Relaxed structures: As

One point defect at a time was put into pure As: As vacancy; He interstitial. The perfect cell has 32 atoms. Its lattice was held, and the atoms relaxed.

A neutral As vacancy in As (R-3m), 32-atom cell, relaxed in PBEsol (VASP):
{"group": "R3m", "cell": {"a": 15.156, "c": 10.082}, "sites": [["As", "3a", 0, 0, 0.7334], ["As", "9b", 0.0057, 0.5028, 0.262], ["As", "9b", 0.0792, 0.1585, 0.3917], ["As", "9b", 0.0836, 0.1672, 0.9371], ["As", "9b", 0.1666, 0.0833, 0.605], ["As", "9b", 0.1677, 0.3354, 0.0642], ["As", "9b", 0.1703, 0.0852, 0.0617], ["As", "18c", 0.0006, 0.2492, 0.7315], ["As", "18c", 0.0034, 0.2489, 0.2738]]}

A neutral As vacancy in As (R-3m), 32-atom cell, relaxed in LDA (CP2K):
{"group": "R3m", "cell": {"a": 15.041, "c": 9.98}, "sites": [["As", "3a", 0, 0, 0.7339], ["As", "9b", 0.0058, 0.5029, 0.2618], ["As", "9b", 0.0787, 0.1574, 0.3918], ["As", "9b", 0.0836, 0.1671, 0.9368], ["As", "9b", 0.1666, 0.0833, 0.6045], ["As", "9b", 0.1676, 0.3352, 0.0647], ["As", "9b", 0.1703, 0.0851, 0.0626], ["As", "18c", 0.0004, 0.2492, 0.732], ["As", "18c", 0.0031, 0.2487, 0.273]]}

A neutral He interstitial in As (R-3m), 32-atom cell, relaxed in PBEsol (VASP):
{"group": "R-3m", "cell": {"a": 15.156, "c": 10.082}, "sites": [["As", "6c", 0, 0, 0.247], ["As", "18h", 0.0027, 0.5014, 0.7698], ["As", "18h", 0.0839, 0.1678, 0.4369], ["As", "18h", 0.0841, 0.1681, 0.8872], ["As", "36i", 0.0006, 0.2511, 0.7666], ["He", "3a", 0, 0, 0]]}
